Cubic Ti4Pt4SiGe3 from first principles

This crystal was modelled from TiPtGe (F-43m) by replacing 25% of the Ge by Si in an ordered pattern.

How was it computed?
The geometry is from PBEsol (420 eV cutoff) under symmetry constraints. Values from the machine-learned potential MACE-MPA-0 follow a separate relaxation.

Computing times, on virtual CPUs of a shared Intel Xeon (Granite Rapids) server
Method | k-points | One run
PBEsol | 4×4×4 | 52 s on 1 CPU
MACE-MPA-0 | n/a | under 1 s on 1 CPU
One run is the wall time to compute the 12-atom cell from scratch, at fixed geometry with those k-points, plus any analysis of its bands, orbitals and charges, which differs between methods.

Spin-orbit coupling is left out of the properties listed below, though the crystal holds Pt.

Where are the atoms?
The crystal is cubic (P-43m). Its primitive cell in POSCAR format:
Ti4Pt4SiGe3
1.0
5.8997 0 0
0 -5.8997 0
0 0 -5.8997
Ti Si Ge Pt
4 1 3 4
Direct
0 0 0
0 0.5 0.5
0.5 0 0.5
0.5 0.5 0
0.5 0.5 0.5
0.5 0 0
0 0.5 0
0 0 0.5
0.7463 0.2537 0.2537
0.7463 0.7463 0.7463
0.2537 0.2537 0.7463
0.2537 0.7463 0.2537

What does the calculation predict?
Property | PBEsol | MACE-MPA-0
Band gap (eV) | 0.89 | n/a
Formation energy (eV/atom) | −0.920 | −0.890
Volume per atom (Å³) | 17.11 | 17.75
Bulk modulus (GPa) | 170 | 166
Harmonic-mean electron mass (m_e) | 0.554 | n/a
Harmonic-mean hole mass (m_e) | 0.67 | n/a
Shear modulus (GPa) | 67 | 57
Debye temperature from elasticity (K) | 337 | 314

In PBEsol the gap is direct in this ordered cell; the valence edge is mainly Ti d; the conduction edge is mainly Ti d.

What is known of its stability?
At 0 K, PBEsol finds no imaginary vibration at the zone centre.